Relaxed structures: SrO2

Biaxial strain was applied to SrO2 in the (010) plane. Positive strain is tensile. The atoms and the rest of the lattice relaxed, so that the only stress is the imposed one.

SrO2 (Pnma), relaxed in PBEsol (Quantum ESPRESSO):
{"group": "Pnma", "cell": {"a": 8.144, "b": 4.854, "c": 5.152}, "sites": [["O", "4c", 0.133, 0.25, 0.8546], ["O", "4c", 0.134, 0.25, 0.1427], ["Sr", "4c", 0.1618, 0.75, 0.999]]}

SrO2 (Pnma), +0.5% biaxial strain in the (010) plane, relaxed in PBEsol (Quantum ESPRESSO):
{"group": "Pnma", "cell": {"a": 8.184, "b": 4.845, "c": 5.178}, "sites": [["O", "4c", 0.1331, 0.25, 0.8555], ["O", "4c", 0.1338, 0.25, 0.1425], ["Sr", "4c", 0.1617, 0.75, 0.9992]]}

SrO2 (Pnma), +1% biaxial strain in the (010) plane, relaxed in PBEsol (Quantum ESPRESSO):
{"group": "Pnma", "cell": {"a": 8.225, "b": 4.836, "c": 5.204}, "sites": [["O", "4c", 0.1332, 0.25, 0.8563], ["O", "4c", 0.1337, 0.25, 0.1422], ["Sr", "4c", 0.1615, 0.75, 0.9994]]}

SrO2 (Pnma), +1.5% biaxial strain in the (010) plane, relaxed in PBEsol (Quantum ESPRESSO):
{"group": "Pnma", "cell": {"a": 8.266, "b": 4.827, "c": 5.23}, "sites": [["O", "4c", 0.1332, 0.25, 0.8571], ["O", "4c", 0.1336, 0.25, 0.1419], ["Sr", "4c", 0.1613, 0.75, 0.9996]]}

SrO2 (Pnma), +1.5% biaxial strain in the (010) plane, relaxed in r2SCAN (VASP):
{"group": "Pnma", "cell": {"a": 8.487, "b": 4.877, "c": 5.178}, "sites": [["O", "4c", 0.1325, 0.25, 0.8535], ["O", "4c", 0.1328, 0.25, 0.1458], ["Sr", "4c", 0.1582, 0.75, 0.9998]]}

SrO2 (Pnma), +1.5% biaxial strain in the (010) plane, other dimensions held, relaxed in PBEsol (Quantum ESPRESSO):
{"group": "Pnma", "cell": {"a": 8.266, "b": 4.854, "c": 5.23}, "sites": [["O", "4c", 0.1336, 0.25, 0.8571], ["O", "4c", 0.1339, 0.25, 0.1419], ["Sr", "4c", 0.1609, 0.75, 0.9996]]}

SrO2 (Pnma), +1.5% biaxial strain in the (010) plane, other dimensions held, relaxed in r2SCAN (VASP):
{"group": "Pnma", "cell": {"a": 8.487, "b": 4.905, "c": 5.178}, "sites": [["O", "4c", 0.1327, 0.25, 0.1469], ["O", "4c", 0.1331, 0.25, 0.8546], ["Sr", "4c", 0.1578, 0.75, 0.0006]]}
